Relaxed structures: YInSSe2

The amount of Ca in a sheet of YInSSe2 was varied, by putting it in place of one Y atom in cells of 35 and 20 atoms. In each cell the atoms and the in-plane lattice relaxed.

A sheet of YInSSe2, relaxed in PBEsol (GPAW):
5
Lattice="3.9784 0 0 -1.9892 3.4454 0 0 0 19.3261" pbc="T T F"
Se 0 2.297 6.521
In 1.989 1.148 7.837
Se 0 0 9.677
Y 0 2.297 11.59
S 1.989 1.148 12.799

Ca substituting for Y in a sheet of YInSSe2, 14.3% Ca, relaxed in PBEsol (GPAW):
35
Lattice="-9.9219 3.437 0 1.9844 -10.3111 0 0 0 19.3261" pbc="T T F"
Se -1.98 -8.024 6.473
Se -7.937 -4.583 6.52
Se -3.949 -4.613 6.49
Se 0.016 -4.551 6.49
Se -5.96 -1.148 6.473
Se -2.02 -1.147 6.49
Se -7.936 2.298 6.473
In -0.014 -9.172 7.847
In -5.941 -5.737 7.847
In -1.948 -5.737 7.832
In -7.936 -2.276 7.847
In -3.995 -2.319 7.832
In -0.011 -2.255 7.832
In -5.953 1.146 7.809
Se -0.058 -6.836 9.637
Se -5.891 -3.405 9.637
Se -0.004 -0.069 9.637
Se -3.989 -6.893 9.665
Se -1.984 -3.437 9.667
Se -7.911 -0.008 9.665
Se -3.975 0.027 9.665
Y -1.978 -8.029 11.628
Ca -7.937 -4.583 11.625
Y -3.968 -4.599 11.613
Y 0.014 -4.574 11.613
Y -5.965 -1.146 11.628
Y -1.999 -1.138 11.613
Y -7.932 2.302 11.628
S -0.069 -9.209 12.836
S -5.881 -5.766 12.836
S -1.97 -5.725 12.82
S -3.973 -2.306 12.82
S -0.01 -2.281 12.82
S -7.941 -2.21 12.836
S -5.953 1.146 12.834

Ca substituting for Y in a sheet of YInSSe2, 25% Ca, spin-polarized, relaxed in PBEsol (GPAW):
20
Lattice="7.9206 0 0 -3.9603 6.8595 0 0 0 19.3261" pbc="T T F"
Se 0 2.286 6.468
Se 3.96 2.283 6.466
Se -1.977 5.718 6.466
Se 1.977 5.718 6.466
In 1.979 1.144 7.829
In 5.942 1.144 7.829
In 0 4.571 7.829
In 3.96 4.573 7.848
Se 2.01 3.447 9.63
Se 5.911 3.447 9.63
Se 3.96 6.825 9.63
Se 3.96 0 9.653
Ca 0 2.286 11.619
Y 3.96 2.272 11.642
Y -1.968 5.723 11.642
Y 1.968 5.723 11.642
S 3.96 4.573 12.835
S 2.037 1.11 12.859
S 5.883 1.11 12.859
S 0 4.639 12.859
